FeAuSi2 (Pmn21)

FeAuSi2 was built from CoAuSi2 (Pmn21; itself made from NiSi by substitution) by replacing Co by Fe.

PBE: plane-wave DFT (VASP), gave the structure
PET-OMat-S: machine-learned potential, relaxed for itself

Computing times, on virtual CPUs of a shared server
Method | k-points | One run
PBE (VASP) | 10×7×6 | 2.4 min on 4 CPUs
r2SCAN (VASP) | 10×7×6 | 6.3 min on 8 CPUs
PET-OMat-S | n/a | under 1 s on 1 CPU
One run is the wall time to compute the 8-atom cell from scratch, at fixed geometry with those k-points, plus any analysis of its bands, orbitals and charges, which differs between methods.

The density of states is a broadened average over interpolated bands, and can be 20% or more from the value at the Fermi level itself. Bulk FeAuSi2 was computed with parallel spins. At its relaxed geometry under PBE, one antiparallel start ends about 80 meV per magnetic atom higher, and no other order was tried.

Formation energy (eV/atom): PBE gives −0.099, PET-OMat-S gives −0.084
Spin moment per atom (μB): PBE gives 0.24
Volume per atom (Å³): PBE gives 14.36, PET-OMat-S gives 14.26
Bulk modulus (GPa): PET-OMat-S gives 144
Density of states at E_F (states/eV per atom): PBE gives 0.25

It has no band gap in PBE, and the states at the Fermi level are mainly Fe d. LDA in the program GPAW has no result, as it didn't converge within the allowed steps.

At 0 K, PET-OMat-S finds no imaginary vibration in a supercell of 32 atoms.

The crystal is orthorhombic (Pmn21). Its primitive cell in JSON:
{"lattice_angstrom": [[3.3544, 0.0, 0.0], [0.0, 0.0, -5.5581], [0.0, 6.1616, 0.0]], "species": ["Si", "Si", "Si", "Si", "Fe", "Fe", "Au", "Au"], "fractional": [[0.0, 0.9395, 0.4371], [0.5, 0.593, 0.5763], [0.0, 0.407, 0.0763], [0.5, 0.0605, 0.9371], [0.5, 0.2398, 0.2994], [0.0, 0.7602, 0.7994], [0.0, 0.2694, 0.6872], [0.5, 0.7306, 0.1872]]}